Relaxed structures: Y6AsP4Bi

A uniaxial stress strained Y6AsP4Bi along [001]. Positive strain is tensile. Indices refer to the conventional cell of the ordered crystal (C2/m). The atoms and the rest of the lattice relaxed, so that the only stress is the imposed one.

Y6AsP4Bi (C2/m), -0.8% uniaxial strain along [001], relaxed in r2SCAN (VASP):
{"group": "C2/m", "cell": {"a": 7.144, "b": 12.363, "c": 7.062, "beta": 109.71}, "sites": [["As", "2d", 0, 0.5, 0.5], ["Bi", "2a", 0, 0, 0], ["P", "4g", 0, 0.3339, 0], ["P", "4h", 0, 0.1636, 0.5], ["Y", "4i", 0.2391, 0.5, 0.2564], ["Y", "8j", 0.2409, 0.3226, 0.7441]]}

Y6AsP4Bi (C2/m), -0.8% uniaxial strain along [001], relaxed in PBEsol (VASP):
{"group": "C2/m", "cell": {"a": 7.05, "b": 12.211, "c": 6.963, "beta": 109.85}, "sites": [["As", "2d", 0, 0.5, 0.5], ["Bi", "2a", 0, 0, 0], ["P", "4g", 0, 0.334, 0], ["P", "4h", 0, 0.1624, 0.5], ["Y", "4i", 0.2384, 0.5, 0.2562], ["Y", "8j", 0.2404, 0.3219, 0.7434]]}

Y6AsP4Bi (C2/m), +0.8% uniaxial strain along [001], relaxed in r2SCAN (VASP):
{"group": "C2/m", "cell": {"a": 7.116, "b": 12.326, "c": 7.176, "beta": 109.85}, "sites": [["As", "2d", 0, 0.5, 0.5], ["Bi", "2a", 0, 0, 0], ["P", "4g", 0, 0.3339, 0], ["P", "4h", 0, 0.1636, 0.5], ["Y", "4i", 0.2392, 0.5, 0.2564], ["Y", "8j", 0.241, 0.3226, 0.744]]}

Y6AsP4Bi (C2/m), +0.8% uniaxial strain along [001], relaxed in PBEsol (VASP):
{"group": "C2/m", "cell": {"a": 7.012, "b": 12.174, "c": 7.075, "beta": 109.91}, "sites": [["As", "2d", 0, 0.5, 0.5], ["Bi", "2a", 0, 0, 0], ["P", "4g", 0, 0.334, 0], ["P", "4h", 0, 0.1625, 0.5], ["Y", "4i", 0.2385, 0.5, 0.2562], ["Y", "8j", 0.2406, 0.3219, 0.7433]]}

Y6AsP4Bi (C2/m), +1.6% uniaxial strain along [001], relaxed in r2SCAN (VASP):
{"group": "C2/m", "cell": {"a": 7.103, "b": 12.309, "c": 7.233, "beta": 109.95}, "sites": [["As", "2d", 0, 0.5, 0.5], ["Bi", "2a", 0, 0, 0], ["P", "4g", 0, 0.3339, 0], ["P", "4h", 0, 0.1636, 0.5], ["Y", "4i", 0.2392, 0.5, 0.2563], ["Y", "8j", 0.2411, 0.3226, 0.744]]}

Y6AsP4Bi (C2/m), +1.6% uniaxial strain along [001], relaxed in PBEsol (VASP):
{"group": "C2/m", "cell": {"a": 6.994, "b": 12.156, "c": 7.131, "beta": 109.96}, "sites": [["As", "2d", 0, 0.5, 0.5], ["Bi", "2a", 0, 0, 0], ["P", "4g", 0, 0.334, 0], ["P", "4h", 0, 0.1625, 0.5], ["Y", "4i", 0.2385, 0.5, 0.2561], ["Y", "8j", 0.2407, 0.3219, 0.7432]]}

Y6AsP4Bi (C2/m), +1.6% uniaxial strain along [001], other dimensions held, relaxed in r2SCAN (VASP):
{"group": "C2/m", "cell": {"a": 7.142, "b": 12.344, "c": 7.233, "beta": 110.06}, "sites": [["As", "2d", 0, 0.5, 0.5], ["Bi", "2a", 0, 0, 0], ["P", "4g", 0, 0.3339, 0], ["P", "4h", 0, 0.1637, 0.5], ["Y", "4i", 0.2393, 0.5, 0.2564], ["Y", "8j", 0.241, 0.3226, 0.7441]]}

Y6AsP4Bi (C2/m), +1.6% uniaxial strain along [001], other dimensions held, relaxed in PBEsol (VASP):
{"group": "C2/m", "cell": {"a": 7.044, "b": 12.192, "c": 7.131, "beta": 110.17}, "sites": [["As", "2d", 0, 0.5, 0.5], ["Bi", "2a", 0, 0, 0], ["P", "4g", 0, 0.334, 0], ["P", "4h", 0, 0.1625, 0.5], ["Y", "4i", 0.2385, 0.5, 0.2562], ["Y", "8j", 0.2406, 0.3219, 0.7433]]}
